Relaxed structures from a DFT study of Zn on Ti's site in Pb2ZrTiO6 (R3m)

They can include metastable forms and reference structures, such as a clean host or a free molecule. Learned potentials proposed many of the starting structures, and made any amorphous part.

A periodic cell (36 O, 12 Pb, 5 Ti, 1 Zn and 6 Zr atoms, charge +2), relaxed in HSE06:
60
Lattice="5.7339 -6.621 -4.7477 -2.867 8.2762 -4.7477 5.7339 6.621 4.7477" pbc="T T T"
O 4.464 2.273 -7.671
O 1.512 2.694 -7.532
Pb 2.876 4.778 -7.214
Zn 2.922 1.657 -6.197
O 6.793 5.142 -5.351
O 6.082 -1.665 -5.279
O 4.239 0.414 -5.26
O 1.29 5.531 -5.333
O 4.156 6.127 -5.317
O 3.594 3.409 -5.226
Pb 0.085 3.228 -4.817
Pb -2.828 8.274 -4.72
Pb 5.701 3.305 -4.633
Zr 5.639 -0.079 -3.867
Zr 2.856 5.106 -3.851
Zr 8.669 4.886 -3.837
O 5.483 1.761 -2.996
O 7.161 3.81 -2.964
O 8.326 6.63 -2.96
O 1.858 9.803 -2.978
O 7.501 -0.599 -2.932
O 1.546 3.899 -2.929
O 4.538 4.339 -2.913
O 4.337 8.758 -2.883
O 4.328 -1.179 -2.829
O 1.708 -0.667 -2.834
O -1.267 4.206 -2.779
O 2.53 6.813 -2.773
Pb 2.807 1.812 -2.587
Pb 8.547 1.617 -2.512
Pb -0.14 6.737 -2.438
Pb 5.949 6.702 -2.429
Pb 2.903 11.58 -2.254
Ti 8.464 -1.683 -1.531
Ti 2.891 -1.581 -1.458
Ti 5.715 3.353 -1.479
Ti 2.969 8.292 -1.507
Ti -0.041 3.287 -1.441
O 4.201 2.635 -0.704
O 1.137 8.158 -0.659
O 3.248 10.036 -0.67
O 8.85 -0.073 -0.594
O 7.039 2.254 -0.649
O 1.403 2.372 -0.595
O 4.055 12.628 -0.592
O 3.091 -0.107 -0.464
O 5.92 4.922 -0.547
O 10.023 2.701 -0.408
O 3.997 7.363 -0.37
O 6.962 7.546 -0.44
Pb 2.769 4.908 -0.153
Pb 5.755 0.161 -0.099
Pb 8.563 5.062 -0.09
Zr 2.869 1.759 0.821
Zr 8.571 1.615 0.857
Zr 5.804 6.591 0.962
O 2.5 3.481 1.786
O 7.872 3.277 1.876
O 5.533 8.295 1.999
O 4.68 5.108 2.054

A periodic cell (36 O, 12 Pb, 5 Ti, 1 Zn and 6 Zr atoms, charge +2), relaxed in DD-RSH-CAM:
60
Lattice="5.7339 -6.621 -4.7477 -2.867 8.2762 -4.7477 5.7339 6.621 4.7477" pbc="T T T"
O 4.395 2.173 -7.744
Zn 2.951 1.776 -6.08
O 7.125 5.612 -5.39
O 4.249 0.475 -5.327
O 4.274 6.001 -5.332
O 5.815 -1.758 -5.202
O 1.423 5.861 -5.242
O 3.036 3.477 -5.124
Pb 3.075 -1.585 -4.831
Pb 5.602 3.567 -4.762
Pb 2.988 8.178 -4.808
Zr 5.724 0.096 -3.856
Zr 2.742 5.009 -3.858
O 7.23 7.247 -3.212
O 7.339 8.645 -2.974
O 4.277 -0.97 -2.851
O 7.249 -0.849 -2.902
O 5.542 1.872 -2.87
O 4.594 4.764 -2.877
O 2.656 6.812 -2.856
O 4.59 8.573 -2.905
O 1.377 4.017 -2.784
O 7.169 4.044 -2.847
O 1.722 9.264 -2.841
Pb -0.14 6.573 -2.454
Pb 5.932 -3.078 -2.442
Pb 2.999 1.644 -2.369
Pb 8.812 1.629 -2.445
Pb 5.462 6.63 -2.167
Ti 2.904 -1.703 -1.484
Ti 8.665 -1.601 -1.498
Ti 5.88 3.301 -1.45
Ti 2.705 8.198 -1.533
Ti 0.051 3.342 -1.447
O 8.696 0.038 -0.703
O 2.956 0.029 -0.637
O 1.388 2.353 -0.565
O 4.293 2.626 -0.625
O 5.856 4.98 -0.574
O 4.141 7.223 -0.587
O 1.349 7.552 -0.557
O 10.036 2.483 -0.519
O 6.858 7.54 -0.55
O 3.103 9.854 -0.541
O 7.115 2.405 -0.441
O 4.27 12.581 -0.436
Pb 0.322 0.1 -0.226
Pb 5.868 9.723 -0.058
Pb 2.838 4.945 -0.017
Zr 2.902 11.347 0.698
Zr 8.644 1.655 0.838
Zr 2.954 1.635 0.897
Zr 5.812 6.563 0.929
O 2.712 3.359 1.876
O 4.258 5.58 1.852
O 7.273 5.71 1.937
O 5.53 8.345 1.88
O 8.589 3.226 2.044
O 4.349 10.907 2.001
Pb 5.71 3.428 2.237

A periodic cell (36 O, 12 Pb, 5 Ti, 1 Zn and 6 Zr atoms), relaxed in DD-RSH-CAM:
60
Lattice="5.7339 -6.621 -4.7477 -2.867 8.2762 -4.7477 5.7339 6.621 4.7477" pbc="T T T"
O 4.228 2.538 -7.753
Zn 2.814 1.896 -6.483
O 5.727 -1.666 -5.301
O 4.453 0.854 -5.251
O 3.026 3.523 -5.284
O 4.254 5.934 -5.256
O 7.056 5.789 -5.238
O 1.331 5.871 -5.192
O 3.048 0.718 -4.956
Pb 3.01 8.209 -4.761
Pb 5.578 3.278 -4.744
Pb -2.811 8.26 -4.747
Zr 2.758 4.934 -3.883
Zr 8.492 4.97 -3.948
Zr 5.744 -0.048 -3.757
O 8.802 6.67 -2.982
O 7.17 9.056 -2.956
O 7.128 4.013 -2.872
O 4.172 9.179 -2.939
O 4.183 -0.861 -2.822
O 7.222 -0.937 -2.847
O 5.682 1.765 -2.818
O 1.315 4.125 -2.821
O 4.443 4.253 -2.844
O 3.031 6.755 -2.837
O 1.506 9.015 -2.805
Pb 2.639 1.417 -2.549
Pb -0.297 6.499 -2.523
Pb 5.413 6.483 -2.538
Pb 3.058 11.413 -2.473
Pb 6.001 -3.402 -2.447
Pb 8.464 1.853 -2.426
Ti 2.917 -1.695 -1.487
Ti -0.002 3.323 -1.491
Ti 5.668 3.314 -1.493
Ti 2.76 8.229 -1.473
Ti 8.581 -1.624 -1.437
O 10.002 2.487 -0.664
O 4.27 12.406 -0.652
O 2.769 -0.003 -0.588
O 8.478 0.024 -0.573
O 7.129 2.536 -0.601
O 5.82 5.065 -0.593
O 4.383 7.518 -0.59
O 2.955 9.914 -0.597
O 1.385 2.575 -0.545
O 4.32 2.632 -0.48
O 1.472 7.479 -0.469
Pb 2.646 4.756 -0.045
Pb 8.47 4.937 -0.026
Pb 5.547 9.907 -0.01
Zr 2.965 1.602 0.844
Zr 8.621 1.677 0.835
Zr 5.471 6.515 0.934
O 7.223 5.899 1.744
O 5.817 8.353 1.773
O 4.392 10.727 1.797
O 2.713 3.361 1.891
O 8.48 3.435 1.882
O 4.134 5.682 1.966

A periodic cell (36 O, 12 Pb, 5 Ti, 1 Zn and 6 Zr atoms, charge -2), relaxed in DD-RSH-CAM:
60
Lattice="5.7339 -6.621 -4.7477 -2.867 8.2762 -4.7477 5.7339 6.621 4.7477" pbc="T T T"
Pb 2.877 1.64 -9.398
O 4.229 2.514 -7.701
Pb 2.961 4.821 -7.093
Zn 2.872 1.673 -6.222
O 7.169 5.8 -5.354
O 5.753 -1.677 -5.332
O 4.461 0.801 -5.282
O 2.883 3.477 -5.277
O 1.398 5.844 -5.29
O 4.304 5.849 -5.326
Pb 2.779 -1.499 -4.739
Pb 5.629 3.175 -4.739
Pb 0.078 3.36 -4.71
Pb 2.9 8.268 -4.717
Zr 5.708 -0.046 -3.854
Zr 8.572 4.898 -3.897
Zr 2.891 4.98 -3.836
O 8.673 6.649 -2.96
O 4.176 -0.862 -2.874
O 7.284 -0.872 -2.892
O 5.776 1.724 -2.902
O 4.385 4.05 -2.876
O 1.365 4.093 -2.883
O 7.081 4.062 -2.869
O 2.891 6.769 -2.888
O 7.149 9.005 -2.942
O 1.51 9.052 -2.883
O 4.227 9.07 -2.92
Pb 8.524 1.616 -2.398
Pb 2.839 1.676 -2.381
Pb -0.182 6.646 -2.375
Pb 5.874 6.834 -2.387
Ti 2.891 -1.666 -1.485
Ti 8.607 -1.652 -1.497
Ti -0.017 3.314 -1.492
Ti 5.731 3.361 -1.505
Ti 2.852 8.239 -1.502
O 2.839 0.009 -0.606
O 8.571 0.012 -0.626
O 1.439 2.502 -0.624
O 4.294 2.461 -0.628
O 7.153 2.473 -0.615
O 10.041 2.492 -0.601
O 4.298 7.452 -0.594
O 2.878 9.932 -0.623
O 4.313 12.382 -0.613
O 5.71 4.895 -0.533
O 7.092 7.311 -0.528
O 1.511 7.441 -0.545
Pb 2.851 4.995 0.021
Zr 8.587 1.726 0.842
Zr 2.91 1.669 0.854
Zr 5.71 6.651 0.888
O 4.411 10.722 1.844
O 2.835 3.412 1.857
O 8.582 3.427 1.875
O 4.18 5.738 1.85
O 7.21 5.724 1.865
O 5.733 8.39 1.862
Pb 5.779 3.343 2.359

A periodic cell (36 O, 12 Pb, 5 Ti, 1 Zn and 6 Zr atoms, charge +1, net moment 1 μB), relaxed in DD-RSH-CAM:
60
Lattice="5.7339 -6.621 -4.7477 -2.867 8.2762 -4.7477 5.7339 6.621 4.7477" pbc="T T T"
O 4.357 2.194 -7.734
Zn 3.088 1.705 -6.016
O 4.392 0.441 -5.356
O 2.975 3.475 -5.251
O 7.183 5.778 -5.278
O 5.819 -1.804 -5.174
O 1.429 5.87 -5.247
O 4.357 5.868 -5.247
Pb 3.104 -1.523 -4.889
Pb 0.229 3.028 -4.862
Pb 2.941 8.214 -4.763
Pb 5.665 3.434 -4.717
Zr 2.758 4.912 -3.857
Zr 5.805 0.011 -3.84
O 7.577 7.952 -2.972
O 4.192 -0.893 -2.876
O 5.608 1.776 -2.912
O 7.068 4.131 -2.89
O 2.962 6.693 -2.855
O 1.564 8.95 -2.872
O 4.282 8.972 -2.919
O 7.252 -0.93 -2.816
O 1.312 3.984 -2.839
O 4.394 4.19 -2.849
O 7.148 9.159 -2.761
Pb 8.854 1.603 -2.479
Pb 5.394 6.468 -2.538
Pb 6.02 -3.266 -2.399
Pb 3.031 1.617 -2.407
Pb -0.005 6.658 -2.444
Ti 2.955 -1.734 -1.525
Ti 0.014 3.329 -1.457
Ti 5.737 3.335 -1.512
Ti 2.851 8.198 -1.521
Ti 8.675 -1.592 -1.424
O 2.844 0.002 -0.655
O 8.632 0.034 -0.581
O 1.356 2.34 -0.58
O 4.275 2.49 -0.599
O 7.065 2.479 -0.556
O 9.979 2.503 -0.564
O 1.478 7.379 -0.568
O 4.274 7.378 -0.596
O 5.69 4.917 -0.542
O 2.946 9.802 -0.494
O 4.265 12.509 -0.478
Pb 0.404 0.085 -0.418
O 7.149 7.567 -0.316
Pb 2.861 4.903 0.053
Zr 2.918 11.335 0.685
Zr 8.44 1.792 0.75
Zr 5.793 6.605 0.776
Zr 2.95 1.592 0.907
O 2.759 3.318 1.907
O 4.213 5.649 1.89
O 5.48 8.336 1.877
O 8.535 3.37 1.976
O 7.108 5.659 1.977
O 4.284 10.927 2.054
Pb 5.822 3.632 2.23

A periodic cell (36 O, 12 Pb, 5 Ti, 1 Zn and 6 Zr atoms, charge +4), relaxed in DD-RSH-CAM:
60
Lattice="5.7339 -6.621 -4.7477 -2.867 8.2762 -4.7477 5.7339 6.621 4.7477" pbc="T T T"
O 3.671 -0.057 -7.763
O 4.103 2.771 -7.778
Pb 2.954 4.803 -7.209
Zn 2.964 1.654 -6.202
O 4.831 1.026 -5.402
O 4.906 -1.68 -5.327
O 4.346 5.742 -5.294
O 7.183 5.942 -5.288
O 1.441 6.059 -5.32
O 2.607 3.403 -5.124
Pb 0.108 3.426 -4.918
Pb 2.98 8.096 -4.871
Pb 5.777 3.359 -4.788
Pb -2.747 8.202 -4.705
Zr 8.661 4.845 -3.96
Zr 2.885 5.008 -3.873
Zr 5.663 0.003 -3.784
O 3.074 -3.145 -3.011
O 7.119 -1.1 -2.912
O 3.951 -0.639 -2.939
O 7.02 4.348 -2.916
O 0.973 4.844 -2.873
O 3.24 6.801 -2.93
O 0.306 1.785 -2.83
O 5.915 1.754 -2.814
O 4.259 3.977 -2.801
O 1.116 8.44 -2.756
O 7.064 8.85 -2.811
O 4.068 9.288 -2.845
Pb 2.798 1.698 -2.457
Pb 8.5 1.704 -2.523
Pb 5.85 6.517 -2.496
Pb -0.024 6.589 -2.254
Ti 3.103 8.225 -1.565
Ti 2.87 -1.631 -1.478
Ti -0.207 3.296 -1.537
Ti 5.552 3.336 -1.468
Ti 8.62 -1.632 -1.432
O 1.582 3.214 -0.667
O 4.411 12.159 -0.71
O 2.569 0.062 -0.619
O 10.175 2.259 -0.555
O 1.748 6.669 -0.569
O 4.531 7.688 -0.577
O 8.331 0.024 -0.543
O 4.446 2.261 -0.534
O 7.262 3.162 -0.506
O 7.447 6.65 -0.538
O 2.611 9.724 -0.525
O 4.945 4.918 -0.44
Pb 8.515 4.928 0.123
Pb 2.779 4.903 0.158
Zr 2.972 1.524 0.916
Zr 8.666 1.58 0.89
Zr 5.654 6.651 0.914
O 3.049 3.434 1.765
O 7.033 5.473 1.828
O 4.238 10.352 1.834
O 4.019 5.972 1.874
Pb 5.852 3.389 2.17

A periodic cell (36 O, 12 Pb, 5 Ti, 1 Zn and 6 Zr atoms, charge +3, net moment 1 μB), relaxed in DD-RSH-CAM:
60
Lattice="5.7339 -6.621 -4.7477 -2.867 8.2762 -4.7477 5.7339 6.621 4.7477" pbc="T T T"
O 4.547 1.953 -7.744
Zn 2.878 1.736 -6.008
O 7.115 5.632 -5.389
O 4.249 6.017 -5.352
O 4.24 0.466 -5.322
O 1.403 5.812 -5.265
O 5.859 -1.735 -5.206
O 3.067 3.463 -5.116
Pb 3.076 -1.666 -4.846
Pb 5.536 3.544 -4.778
Pb 3.041 8.177 -4.809
Zr 8.535 4.778 -4.082
Zr 5.747 0.077 -3.833
Zr 2.703 5.019 -3.842
O 7.281 7.254 -3.2
O 7.388 8.654 -2.978
O 4.293 -0.986 -2.853
O 7.275 -0.84 -2.902
O 5.52 1.865 -2.852
O 4.562 4.814 -2.895
O 2.518 6.819 -2.855
O 4.608 8.532 -2.942
O 1.362 3.98 -2.779
O 7.167 4.049 -2.805
O 1.791 9.326 -2.83
O -1.41 4.662 -2.725
Pb 8.81 1.593 -2.47
Pb 5.914 -3.09 -2.43
Pb 3.049 1.606 -2.384
Pb -0.246 6.572 -2.352
Pb 5.482 6.626 -2.172
Ti 2.921 -1.707 -1.497
Ti 8.655 -1.605 -1.515
Ti 2.68 8.197 -1.519
Ti 0.127 3.301 -1.397
Ti 5.91 3.291 -1.435
O 2.958 0.019 -0.659
O 8.716 0.045 -0.716
O 4.281 2.611 -0.602
O 10.008 2.554 -0.557
O 5.841 4.976 -0.561
O 4.104 7.21 -0.609
O 1.301 7.572 -0.564
O 6.817 7.568 -0.562
O 1.38 2.342 -0.502
O 3.106 9.845 -0.482
O 4.245 12.588 -0.521
O 7.111 2.399 -0.426
Pb 0.397 0 -0.263
Pb 5.818 9.767 -0.064
Pb 2.871 4.937 -0.033
Zr 8.692 1.628 0.823
Zr 3.047 1.638 0.889
Zr 5.801 6.582 0.933
O 2.709 3.315 1.891
O 4.252 5.597 1.85
O 7.275 5.747 1.922
O 5.48 8.403 1.877
O 8.579 3.218 2.003
Pb 5.793 3.436 2.202

A periodic cell (36 O, 12 Pb, 5 Ti, 1 Zn and 6 Zr atoms, charge +2), relaxed in DD-RSH-CAM:
60
Lattice="5.7339 -6.621 -4.7477 -2.867 8.2762 -4.7477 5.7339 6.621 4.7477" pbc="T T T"
Pb 2.924 1.639 -9.425
O 4.471 2.293 -7.685
Pb 2.89 4.752 -7.161
Zn 2.932 1.648 -6.18
O 6.051 -1.681 -5.266
O 4.264 0.423 -5.252
O 6.756 5.14 -5.342
O 1.291 5.56 -5.315
O 4.143 6.106 -5.332
O 3.615 3.417 -5.234
Pb 0.083 3.235 -4.748
Pb 5.712 3.31 -4.643
Zr 5.599 -0.094 -3.836
Zr 8.678 4.857 -3.838
Zr 2.879 5.137 -3.84
O 5.533 1.773 -3.036
O 7.156 3.826 -2.965
O 8.356 6.608 -2.971
O 1.869 9.856 -3.017
O 7.469 -0.623 -2.938
O 1.574 3.92 -2.942
O 4.547 4.307 -2.926
O 4.318 8.777 -2.91
O 4.292 -1.159 -2.803
O 1.684 -0.714 -2.831
O -1.244 4.165 -2.807
O 2.559 6.827 -2.763
O 7.235 9.262 -2.808
Pb 2.789 1.87 -2.571
Pb 8.482 1.584 -2.485
Pb 5.982 6.708 -2.398
Pb -0.124 6.781 -2.401
Pb 2.93 11.59 -2.262
Ti 8.46 -1.712 -1.523
Ti 5.708 3.369 -1.502
Ti 2.989 8.305 -1.512
Ti 2.887 -1.569 -1.431
Ti -0.07 3.274 -1.433
O 7.035 2.243 -0.679
O 4.206 2.622 -0.739
O 1.155 8.2 -0.714
O 3.235 10.067 -0.702
O 8.807 -0.088 -0.617
O 1.432 2.418 -0.608
O 4.061 12.607 -0.6
O 3.054 -0.097 -0.456
O 5.919 4.904 -0.544
O 10.027 2.658 -0.432
O 4.022 7.405 -0.389
O 6.982 7.466 -0.432
Pb 5.763 0.193 -0.09
Pb 2.694 4.906 -0.145
Pb 8.522 5.082 -0.056
Zr 2.878 1.781 0.809
Zr 8.571 1.61 0.854
Zr 5.794 6.577 0.981
O 2.491 3.492 1.783
O 7.872 3.254 1.856
O 5.602 8.307 1.986
O 4.686 5.09 2.074

A periodic cell (36 O, 12 Pb, 6 Ti and 6 Zr atoms), relaxed in HSE06:
60
Lattice="5.7339 -6.621 -4.7477 -2.867 8.2762 -4.7477 5.7339 6.621 4.7477" pbc="T T T"
O 4.225 2.477 -7.636
Ti 2.817 1.655 -6.219
O 5.737 -1.649 -5.317
O 4.323 0.847 -5.326
O 2.908 3.318 -5.301
O 1.397 5.823 -5.269
O 4.289 5.811 -5.315
O 7.122 5.808 -5.275
Pb 2.985 8.246 -4.76
Pb 5.716 3.328 -4.74
Pb -2.777 8.285 -4.734
Zr 2.842 4.946 -3.861
Zr 8.599 4.979 -3.872
Zr 5.676 0.008 -3.846
O 4.167 -0.856 -2.855
O 7.191 -0.887 -2.878
O 5.744 1.769 -2.851
O 1.351 4.091 -2.86
O 7.13 4.066 -2.877
O 4.434 4.165 -2.864
O 2.965 6.728 -2.874
O 8.675 6.724 -2.856
O 4.208 9.127 -2.89
O 1.518 9.037 -2.84
O 7.252 9.041 -2.835
Pb 2.651 1.523 -2.47
Pb 5.961 -3.335 -2.446
Pb 8.489 1.766 -2.418
Pb 5.614 6.545 -2.432
Pb -0.095 6.627 -2.401
Ti 2.913 -1.685 -1.475
Ti 8.65 -1.631 -1.468
Ti -0.018 3.318 -1.479
Ti 5.677 3.288 -1.475
Ti 2.83 8.267 -1.484
O 2.801 0.011 -0.57
O 1.403 2.491 -0.566
O 7.16 2.507 -0.571
O 10.027 2.492 -0.567
O 5.762 4.991 -0.571
O 4.321 7.481 -0.578
O 2.897 9.94 -0.578
O 4.293 12.43 -0.576
O 8.524 -0.002 -0.542
O 4.327 2.522 -0.52
O 1.471 7.45 -0.542
O 7.215 7.474 -0.515
Pb 2.747 4.952 0.017
Pb 8.501 4.972 -0.001
Pb 5.706 9.897 0.004
Zr 2.92 1.634 0.87
Zr 8.656 1.655 0.892
Zr 5.65 6.596 0.881
O 2.767 3.396 1.881
O 8.5 3.429 1.88
O 4.164 5.735 1.899
O 7.222 5.817 1.868
O 5.776 8.37 1.873
O 4.384 10.7 1.87
Pb 5.883 3.224 2.312

A periodic cell (36 O, 12 Pb, 6 Ti and 6 Zr atoms), relaxed in DD-RSH-CAM:
60
Lattice="5.7339 -6.621 -4.7477 -2.867 8.2762 -4.7477 5.7339 6.621 4.7477" pbc="T T T"
O 4.201 2.463 -7.644
Ti 2.854 1.656 -6.247
O 2.858 3.308 -5.352
O 5.729 -1.653 -5.342
O 4.299 0.847 -5.343
O 1.415 5.808 -5.326
O 4.303 5.786 -5.343
O 7.15 5.816 -5.321
Pb -0.006 3.33 -4.727
Pb 5.732 3.298 -4.728
Pb -2.837 8.277 -4.733
Pb 2.892 8.278 -4.733
Zr 5.683 -0.017 -3.873
Zr 2.867 4.971 -3.868
Zr 8.594 4.955 -3.861
O 4.182 -0.881 -2.88
O 7.226 -0.854 -2.899
O 5.786 1.742 -2.896
O 1.365 4.086 -2.897
O 4.369 4.053 -2.891
O 7.074 4.101 -2.884
O 2.895 6.723 -2.888
O 8.638 6.72 -2.892
O 1.505 9.039 -2.877
O 7.231 9.022 -2.884
O 4.209 9.076 -2.898
Pb 5.782 -3.329 -2.398
Pb 8.448 1.581 -2.424
Pb 2.792 1.722 -2.391
Pb -0.042 6.606 -2.403
Pb 5.719 6.665 -2.39
Ti 8.618 -1.677 -1.493
Ti 2.884 -1.641 -1.486
Ti -0.048 3.3 -1.487
Ti 5.709 3.33 -1.491
Ti 2.841 8.273 -1.495
O 2.826 -0.008 -0.58
O 8.554 -0.001 -0.599
O 1.424 2.498 -0.594
O 4.302 2.48 -0.585
O 7.15 2.496 -0.59
O 10.055 2.486 -0.56
O 5.723 4.959 -0.588
O 1.456 7.448 -0.579
O 7.184 7.44 -0.589
O 4.301 7.467 -0.594
O 2.863 9.931 -0.585
O 4.302 12.407 -0.593
Pb 2.809 4.976 0.011
Pb 8.534 4.966 0.02
Zr 2.881 1.657 0.883
Zr 8.61 1.656 0.869
Zr 5.696 6.629 0.891
O 2.821 3.416 1.862
O 8.555 3.403 1.856
O 7.21 5.728 1.852
O 4.184 5.756 1.863
O 5.754 8.381 1.862
O 4.397 10.726 1.864
Pb 5.833 3.311 2.348

A periodic cell (36 O, 12 Pb, 5 Ti, 1 Zn and 6 Zr atoms, charge +1, net moment 1 μB), relaxed in HSE06:
60
Lattice="5.7339 -6.621 -4.7477 -2.867 8.2762 -4.7477 5.7339 6.621 4.7477" pbc="T T T"
O 4.355 2.161 -7.732
Zn 3.095 1.694 -6.01
O 4.391 0.427 -5.377
O 2.989 3.471 -5.265
O 7.177 5.772 -5.268
O 1.428 5.872 -5.242
O 4.347 5.879 -5.226
O 5.837 -1.814 -5.146
Pb 3.11 -1.559 -4.93
Pb 0.225 3.034 -4.896
Pb 5.672 3.444 -4.751
Pb 2.933 8.207 -4.786
Zr 5.798 0.01 -3.854
Zr 2.769 4.914 -3.868
O 7.601 7.905 -2.996
O 4.193 -0.9 -2.88
O 5.603 1.78 -2.916
O 7.074 4.154 -2.871
O 1.568 8.979 -2.863
O 4.295 8.967 -2.894
O 7.243 -0.92 -2.804
O 1.316 3.98 -2.845
O 4.394 4.192 -2.844
O 2.95 6.689 -2.844
O 7.153 9.121 -2.79
Pb 8.836 1.608 -2.5
Pb 5.409 6.46 -2.549
Pb -0.001 6.678 -2.49
Pb 6.003 -3.247 -2.43
Pb 3.024 1.617 -2.433
Ti 2.952 -1.722 -1.524
Ti 0.022 3.334 -1.456
Ti 5.73 3.331 -1.508
Ti 2.856 8.202 -1.514
Ti 8.671 -1.591 -1.425
O 2.865 0.012 -0.652
O 8.635 0.032 -0.569
O 1.359 2.339 -0.565
O 4.266 2.501 -0.587
O 7.06 2.461 -0.554
O 1.474 7.398 -0.555
O 4.271 7.378 -0.572
O 9.972 2.519 -0.547
O 5.689 4.918 -0.531
O 2.967 9.821 -0.483
Pb 0.381 0.064 -0.433
O 4.263 12.534 -0.438
O 7.151 7.571 -0.314
Pb 2.87 4.915 0.03
Zr 2.92 11.353 0.701
Zr 8.447 1.782 0.751
Zr 5.798 6.601 0.785
Zr 2.937 1.597 0.893
O 2.744 3.313 1.926
O 4.209 5.648 1.889
O 5.471 8.344 1.882
O 8.523 3.357 1.995
O 7.11 5.665 1.996
O 4.277 10.953 2.091
Pb 5.818 3.6 2.22

A periodic cell (36 O, 12 Pb, 5 Ti, 1 Zn and 6 Zr atoms, charge -1, net moment 1 μB), relaxed in HSE06:
60
Lattice="5.7339 -6.621 -4.7477 -2.867 8.2762 -4.7477 5.7339 6.621 4.7477" pbc="T T T"
O 4.131 2.587 -7.733
Pb 3.027 4.854 -7.149
Zn 2.922 1.678 -6.217
O 5.733 -1.665 -5.323
O 4.522 0.878 -5.303
O 2.881 3.465 -5.307
O 4.31 5.837 -5.318
O 7.174 5.845 -5.319
O 1.406 5.874 -5.255
Pb 5.609 3.196 -4.798
Pb 2.896 8.23 -4.768
Pb 0.048 3.371 -4.735
Pb -2.831 8.211 -4.709
Zr 5.693 -0.039 -3.863
Zr 8.565 4.891 -3.893
Zr 2.882 4.978 -3.856
O 4.13 9.17 -2.953
O 7.254 -0.881 -2.891
O 4.155 -0.839 -2.865
O 5.857 1.734 -2.88
O 4.35 3.978 -2.88
O 1.372 4.1 -2.877
O 7.044 4.146 -2.862
O 8.757 6.646 -2.943
O 2.977 6.765 -2.89
O 6.988 8.765 -2.915
O 1.445 8.991 -2.829
Pb 8.427 1.546 -2.49
Pb 2.794 1.741 -2.414
Pb -0.199 6.577 -2.432
Pb 5.937 6.85 -2.246
Ti 2.9 -1.658 -1.471
Ti 8.618 -1.662 -1.491
Ti -0.037 3.292 -1.47
Ti 5.71 3.352 -1.52
Ti 2.826 8.254 -1.533
O 4.427 7.513 -0.67
O 2.784 0 -0.576
O 8.497 0.032 -0.648
O 1.476 2.542 -0.618
O 4.323 2.456 -0.586
O 7.179 2.538 -0.609
O 5.681 4.963 -0.59
O 2.877 9.926 -0.604
O 4.322 12.355 -0.593
O 10.102 2.451 -0.51
O 7.195 7.266 -0.499
O 1.609 7.395 -0.488
Pb 2.803 4.984 -0.019
Pb 8.531 5.055 -0.004
Zr 8.55 1.709 0.806
Zr 2.896 1.652 0.857
Zr 5.714 6.63 0.929
O 4.154 5.768 1.842
O 2.812 3.399 1.882
O 8.595 3.383 1.892
O 7.183 5.666 1.879
O 5.781 8.377 1.884
O 4.4 10.696 1.869
Pb 5.856 3.297 2.33

A periodic cell (36 O, 12 Pb, 5 Ti, 1 Zn and 6 Zr atoms, charge -1, net moment 1 μB), relaxed in DD-RSH-CAM:
60
Lattice="5.7339 -6.621 -4.7477 -2.867 8.2762 -4.7477 5.7339 6.621 4.7477" pbc="T T T"
O 4.148 2.582 -7.737
Pb 3.033 4.852 -7.122
Zn 2.933 1.673 -6.198
O 5.734 -1.675 -5.325
O 4.539 0.864 -5.292
O 2.903 3.478 -5.299
O 4.31 5.849 -5.331
O 7.168 5.842 -5.33
O 1.398 5.866 -5.269
Pb 5.605 3.19 -4.776
Pb 2.891 8.228 -4.756
Pb 0.043 3.372 -4.714
Pb -2.809 8.197 -4.691
Zr 5.689 -0.045 -3.857
Zr 8.562 4.881 -3.893
Zr 2.884 4.979 -3.853
O 8.747 6.633 -2.95
O 4.134 9.158 -2.963
O 4.156 -0.852 -2.866
O 7.266 -0.867 -2.903
O 5.849 1.734 -2.887
O 4.357 3.997 -2.883
O 1.374 4.091 -2.886
O 7.049 4.136 -2.865
O 2.946 6.772 -2.9
O 6.98 8.768 -2.92
O 1.46 9.009 -2.838
Pb 8.417 1.542 -2.478
Pb 2.791 1.745 -2.395
Pb -0.19 6.57 -2.403
Pb 5.944 6.853 -2.224
Ti 2.901 -1.657 -1.474
Ti 8.623 -1.664 -1.497
Ti -0.047 3.286 -1.468
Ti 5.709 3.356 -1.531
Ti 2.832 8.255 -1.538
O 8.504 0.028 -0.659
O 4.415 7.504 -0.675
O 2.793 -0.003 -0.578
O 1.463 2.532 -0.625
O 4.32 2.472 -0.599
O 7.168 2.534 -0.621
O 5.696 4.969 -0.61
O 2.886 9.923 -0.611
O 4.328 12.36 -0.605
O 10.091 2.458 -0.519
O 7.177 7.272 -0.485
O 1.611 7.4 -0.508
Pb 2.806 4.996 -0.012
Pb 8.525 5.055 0.019
Zr 8.53 1.712 0.79
Zr 2.906 1.66 0.861
Zr 5.715 6.634 0.937
O 4.156 5.765 1.841
O 2.806 3.411 1.87
O 8.579 3.382 1.878
O 7.185 5.678 1.879
O 5.771 8.378 1.886
O 4.406 10.696 1.865
Pb 5.859 3.293 2.352
